Relaxed structures: Ta3NbC

Films of Ta3NbC with (110) faces were cut to different thicknesses. Each has the bulk's composition, and bare surfaces. Indices refer to the conventional cell of the ordered crystal (C2/m). The in-plane lattice was held at the bulk's, and all atoms relaxed.

Ta3NbC (C2/m), relaxed in PBEsol:
{"group": "C2/m", "cell": {"a": 19.344, "b": 3.181, "c": 5.086, "beta": 101.86}, "sites": [["C", "4i", 0.25, 0.5, 0.7502], ["Nb", "4i", 0.0582, 0.5, 0.7922], ["Ta", "4i", 0.0572, 0, 0.2919], ["Ta", "4i", 0.1836, 0, 0.8625], ["Ta", "4i", 0.1839, 0.5, 0.3631]]}

The (110) surface of Ta3NbC (C2/m), 6.3 Å film, relaxed in r2SCAN:
20
Lattice="5.124 -0.0123 0 -2.0319 9.6729 0 0 0 18.9069" pbc="T T F"
Nb -0.799 8.893 6.826
C 0.302 5.332 7.104
Ta 1.955 6.638 7.056
Ta 3.722 4.245 7.281
Ta 1.226 1.546 7.818
Ta 1.784 9.128 8.158
Ta -0.56 6.821 8.5
C 2.815 5.554 8.665
Ta 1.107 4.256 8.81
Nb 3.815 2.001 9.075
Nb -0.727 9.253 9.832
Ta 1.981 6.998 10.097
C 0.273 5.699 10.242
Ta 3.648 4.432 10.407
Ta 1.305 2.126 10.749
Ta 3.894 0.035 11.089
Ta -0.634 7.009 11.626
C 2.786 5.922 11.803
Ta 1.133 4.615 11.851
Nb 3.887 2.361 12.081

The (110) surface of Ta3NbC (C2/m), 6.3 Å film, relaxed in PBEsol:
20
Lattice="5.0862 0.0016 0 -1.9909 9.5977 0 0 0 18.9069" pbc="T T F"
Nb -0.778 8.819 6.833
C 0.308 5.295 7.106
Ta 1.956 6.597 7.063
Ta 3.713 4.178 7.313
Ta 1.202 1.538 7.814
Ta 1.787 9.077 8.146
Ta -0.536 6.759 8.504
C 2.813 5.518 8.668
Ta 1.116 4.218 8.816
Nb 3.79 1.981 9.101
Nb -0.694 9.2 9.806
Ta 1.979 6.962 10.091
C 0.283 5.663 10.239
Ta 3.632 4.421 10.403
Ta 1.308 2.104 10.761
Ta 3.885 0.045 11.093
Ta -0.617 7.002 11.594
Ta 1.14 4.584 11.844
C 2.788 5.886 11.801
Nb 3.874 2.362 12.074

The (110) surface of Ta3NbC (C2/m), 9.4 Å film, relaxed in r2SCAN:
30
Lattice="5.124 -0.0123 0 -2.0319 9.6729 0 0 0 22.044" pbc="T T F"
Nb -0.881 8.842 6.661
Ta 1.95 6.531 7.036
C 0.297 5.253 7.14
Ta 3.711 4.15 7.348
Ta 1.177 1.497 7.77
Ta 1.737 9.133 8.027
Ta -0.574 6.822 8.445
C 2.822 5.528 8.683
Ta 1.101 4.228 8.873
Nb 3.77 1.955 9.144
Nb -0.771 9.328 9.656
Ta 1.975 7.002 10.036
C 0.266 5.768 10.23
Ta 3.666 4.523 10.422
Ta 1.27 2.13 10.821
Ta 1.817 9.655 11.223
Ta -0.579 7.262 11.622
C 2.821 6.017 11.814
Ta 1.112 4.782 12.008
Nb 3.858 2.457 12.388
Nb 1.349 0.157 12.9
Ta 1.986 7.557 13.171
C 0.265 6.257 13.361
Ta 3.661 4.962 13.599
Ta 1.35 2.652 14.017
Ta 3.942 0.615 14.275
Ta -0.624 7.634 14.696
C 2.79 6.532 14.904
Ta 1.137 5.254 15.008
Nb 3.968 2.943 15.383

The (110) surface of Ta3NbC (C2/m), 9.4 Å film, relaxed in PBEsol:
30
Lattice="5.0862 0.0016 0 -1.9909 9.5977 0 0 0 22.044" pbc="T T F"
Nb -0.834 8.781 6.697
Ta 1.943 6.504 7.058
C 0.305 5.211 7.152
Ta 3.696 4.087 7.385
Ta 1.175 1.497 7.785
Ta 1.756 9.085 8.044
Ta -0.553 6.761 8.46
C 2.817 5.486 8.689
Ta 1.108 4.188 8.881
Nb 3.756 1.932 9.172
Nb -0.732 9.264 9.664
Ta 1.977 6.957 10.037
C 0.279 5.724 10.231
Ta 3.654 4.498 10.426
Ta 1.262 2.116 10.828
Ta 1.834 9.592 11.216
Ta -0.558 7.21 11.618
C 2.817 5.984 11.813
Ta 1.119 4.75 12.007
Nb 3.828 2.444 12.38
Nb 1.331 0.178 12.872
Ta 1.987 7.52 13.163
C 0.279 6.222 13.356
Ta 3.649 4.947 13.584
Ta 1.34 2.623 14
Ta 3.912 0.613 14.259
Ta -0.6 7.621 14.659
C 2.791 6.497 14.892
Ta 1.153 5.204 14.986
Nb 3.93 2.927 15.347

The (110) surface of Ta3NbC (C2/m), 12.5 Å film, relaxed in r2SCAN:
40
Lattice="5.124 -0.0123 0 -2.0319 9.6729 0 0 0 25.1812" pbc="T T F"
Nb -0.832 8.829 6.631
Ta 1.934 6.494 7.041
C 0.288 5.205 7.148
Ta 3.692 4.12 7.353
Ta 1.177 1.476 7.696
Ta 1.75 9.102 7.98
Ta -0.583 6.79 8.432
C 2.809 5.493 8.689
Ta 1.091 4.191 8.884
Nb 3.743 1.926 9.117
Nb -0.788 9.317 9.609
Ta 1.961 6.974 10.029
C 0.256 5.737 10.248
Ta 3.654 4.502 10.436
Ta 1.226 2.1 10.812
Ta 1.793 9.648 11.157
Ta -0.594 7.269 11.591
C 2.819 6.009 11.826
Ta 1.105 4.764 12.033
Nb 3.813 2.398 12.416
Nb 1.304 0.244 12.765
Ta 1.981 7.551 13.148
C 0.267 6.306 13.356
Ta 3.68 5.046 13.59
Ta 1.293 2.668 14.024
Ta 3.891 0.542 14.369
Ta -0.568 7.813 14.745
C 2.83 6.579 14.934
Ta 1.125 5.341 15.152
Nb 3.874 2.998 15.572
Nb 1.374 0.716 16.064
Ta 1.995 8.124 16.298
C 0.277 6.822 16.492
Ta 3.669 5.525 16.75
Ta 1.336 3.214 17.202
Ta 3.94 1.166 17.485
Ta -0.606 8.196 17.828
C 2.798 7.111 18.033
Ta 1.152 5.822 18.141
Nb 3.917 3.486 18.55

The (110) surface of Ta3NbC (C2/m), 12.5 Å film, relaxed in PBEsol:
40
Lattice="5.0862 0.0016 0 -1.9909 9.5977 0 0 0 25.1812" pbc="T T F"
Nb -0.792 8.769 6.677
Ta 1.937 6.472 7.068
C 0.302 5.172 7.162
Ta 3.684 4.067 7.389
Ta 1.177 1.48 7.73
Ta 1.769 9.056 8.012
Ta -0.556 6.735 8.458
C 2.81 5.459 8.702
Ta 1.103 4.16 8.896
Nb 3.732 1.913 9.155
Nb -0.751 9.257 9.631
Ta 1.97 6.931 10.042
C 0.272 5.697 10.255
Ta 3.643 4.478 10.446
Ta 1.23 2.088 10.826
Ta 1.811 9.585 11.172
Ta -0.569 7.218 11.598
C 2.816 5.974 11.829
Ta 1.111 4.731 12.034
Nb 3.793 2.39 12.415
Nb 1.294 0.247 12.766
Ta 1.985 7.504 13.147
C 0.28 6.261 13.352
Ta 3.665 5.017 13.583
Ta 1.285 2.65 14.009
Ta 3.857 0.549 14.355
Ta -0.547 7.757 14.735
C 2.824 6.538 14.927
Ta 1.126 5.304 15.14
Nb 3.847 2.978 15.55
Nb 1.355 0.725 16.027
Ta 1.993 8.075 16.285
C 0.286 6.776 16.479
Ta 3.652 5.5 16.723
Ta 1.327 3.179 17.169
Ta 3.91 1.157 17.451
Ta -0.588 8.167 17.792
C 2.794 7.062 18.019
Ta 1.159 5.763 18.113
Nb 3.888 3.466 18.505
